Relaxed structures: LaRu2P2

Biaxial strain was applied to LaRu2P2 in the (110) plane. Positive strain is tensile. Indices refer to the conventional cell of the ordered crystal (I4/mmm). The atoms and the rest of the lattice relaxed, so that the only stress is the imposed one.

LaRu2P2 (I4/mmm), relaxed in BLYP (Quantum ESPRESSO):
{"group": "I4/mmm", "cell": {"a": 4.105, "c": 11.334}, "sites": [["La", "2a", 0, 0, 0], ["P", "4e", 0, 0, 0.3534], ["Ru", "4d", 0, 0.5, 0.25]]}

LaRu2P2 (I4/mmm), relaxed in WC (SIESTA):
{"group": "I4/mmm", "cell": {"a": 4.046, "c": 10.54}, "sites": [["La", "2a", 0, 0, 0], ["P", "4e", 0, 0, 0.3611], ["Ru", "4d", 0, 0.5, 0.25]]}

LaRu2P2 (I4/mmm), -2.4% biaxial strain in the (110) plane, relaxed in r2SCAN (VASP):
{"group": "Fmmm", "cell": {"a": 5.558, "b": 5.753, "c": 10.688}, "sites": [["La", "4a", 0, 0, 0], ["P", "8i", 0, 0, 0.3577], ["Ru", "8f", 0.25, 0.25, 0.25]]}

LaRu2P2 (I4/mmm), -2.4% biaxial strain in the (110) plane, relaxed in PBE (GPAW):
{"group": "Fmmm", "cell": {"a": 5.589, "b": 5.788, "c": 10.614}, "sites": [["La", "4a", 0, 0, 0], ["P", "8i", 0, 0, 0.3606], ["Ru", "8f", 0.25, 0.25, 0.25]]}

LaRu2P2 (I4/mmm), -2.4% biaxial strain in the (110) plane, relaxed in WC (SIESTA):
{"group": "Fmmm", "cell": {"a": 5.585, "b": 5.784, "c": 10.287}, "sites": [["La", "4a", 0, 0, 0], ["P", "8i", 0, 0, 0.3649], ["Ru", "8f", 0.25, 0.25, 0.25]]}

LaRu2P2 (I4/mmm), -1.2% biaxial strain in the (110) plane, relaxed in r2SCAN (VASP):
{"group": "Fmmm", "cell": {"a": 5.626, "b": 5.722, "c": 10.82}, "sites": [["La", "4a", 0, 0, 0], ["P", "8i", 0, 0, 0.3562], ["Ru", "8f", 0.25, 0.25, 0.25]]}

LaRu2P2 (I4/mmm), -1.2% biaxial strain in the (110) plane, relaxed in PBE (GPAW):
{"group": "Fmmm", "cell": {"a": 5.658, "b": 5.757, "c": 10.745}, "sites": [["La", "4a", 0, 0, 0], ["P", "8i", 0, 0, 0.359], ["Ru", "8f", 0.25, 0.25, 0.25]]}

LaRu2P2 (I4/mmm), -1.2% biaxial strain in the (110) plane, relaxed in WC (SIESTA):
{"group": "Fmmm", "cell": {"a": 5.653, "b": 5.752, "c": 10.413}, "sites": [["La", "4a", 0, 0, 0], ["P", "8i", 0, 0, 0.3629], ["Ru", "8f", 0.25, 0.25, 0.25]]}

LaRu2P2 (I4/mmm), +1.2% biaxial strain in the (110) plane, relaxed in r2SCAN (VASP):
{"group": "Fmmm", "cell": {"a": 5.667, "b": 5.763, "c": 11.083}, "sites": [["La", "4a", 0, 0, 0], ["P", "8i", 0, 0, 0.3534], ["Ru", "8f", 0.25, 0.25, 0.25]]}

LaRu2P2 (I4/mmm), +1.2% biaxial strain in the (110) plane, relaxed in PBE (GPAW):
{"group": "Fmmm", "cell": {"a": 5.699, "b": 5.796, "c": 11.006}, "sites": [["La", "4a", 0, 0, 0], ["P", "8i", 0, 0, 0.356], ["Ru", "8f", 0.25, 0.25, 0.25]]}

LaRu2P2 (I4/mmm), +1.2% biaxial strain in the (110) plane, relaxed in WC (SIESTA):
{"group": "Fmmm", "cell": {"a": 5.693, "b": 5.791, "c": 10.666}, "sites": [["La", "4a", 0, 0, 0], ["P", "8i", 0, 0, 0.3595], ["Ru", "8f", 0.25, 0.25, 0.25]]}

LaRu2P2 (I4/mmm), +2.4% biaxial strain in the (110) plane, relaxed in r2SCAN (VASP):
{"group": "Fmmm", "cell": {"a": 5.641, "b": 5.831, "c": 11.214}, "sites": [["La", "4a", 0, 0, 0], ["P", "8i", 0, 0, 0.352], ["Ru", "8f", 0.25, 0.25, 0.25]]}

LaRu2P2 (I4/mmm), +2.4% biaxial strain in the (110) plane, relaxed in PBE (GPAW):
{"group": "Fmmm", "cell": {"a": 5.672, "b": 5.864, "c": 11.136}, "sites": [["La", "4a", 0, 0, 0], ["P", "8i", 0, 0, 0.3546], ["Ru", "8f", 0.25, 0.25, 0.25]]}

LaRu2P2 (I4/mmm), +2.4% biaxial strain in the (110) plane, relaxed in BLYP (Quantum ESPRESSO):
{"group": "Fmmm", "cell": {"a": 5.75, "b": 5.945, "c": 11.603}, "sites": [["La", "4a", 0, 0, 0], ["P", "8i", 0, 0, 0.3509], ["Ru", "8f", 0.25, 0.25, 0.25]]}

LaRu2P2 (I4/mmm), +2.4% biaxial strain in the (110) plane, relaxed in LAK (VASP):
{"group": "Fmmm", "cell": {"a": 5.688, "b": 5.875, "c": 11.444}, "sites": [["La", "4a", 0, 0, 0], ["P", "8i", 0, 0, 0.3507], ["Ru", "8f", 0.25, 0.25, 0.25]]}

LaRu2P2 (I4/mmm), +2.4% biaxial strain in the (110) plane, relaxed in WC (SIESTA):
{"group": "Fmmm", "cell": {"a": 5.665, "b": 5.859, "c": 10.793}, "sites": [["La", "4a", 0, 0, 0], ["P", "8i", 0, 0, 0.358], ["Ru", "8f", 0.25, 0.25, 0.25]]}

LaRu2P2 (I4/mmm), +2.4% biaxial strain in the (110) plane, other dimensions held, relaxed in r2SCAN (VASP):
{"group": "Fmmm", "cell": {"a": 5.694, "b": 5.831, "c": 11.214}, "sites": [["La", "4a", 0, 0, 0], ["P", "8i", 0, 0, 0.3515], ["Ru", "8f", 0.25, 0.25, 0.25]]}

LaRu2P2 (I4/mmm), +2.4% biaxial strain in the (110) plane, other dimensions held, relaxed in PBE (GPAW):
{"group": "Fmmm", "cell": {"a": 5.727, "b": 5.864, "c": 11.136}, "sites": [["La", "4a", 0, 0, 0], ["P", "8i", 0, 0, 0.3541], ["Ru", "8f", 0.25, 0.25, 0.25]]}

LaRu2P2 (I4/mmm), +2.4% biaxial strain in the (110) plane, other dimensions held, relaxed in WC (SIESTA):
{"group": "Fmmm", "cell": {"a": 5.722, "b": 5.859, "c": 10.793}, "sites": [["La", "4a", 0, 0, 0], ["P", "8i", 0, 0, 0.3575], ["Ru", "8f", 0.25, 0.25, 0.25]]}
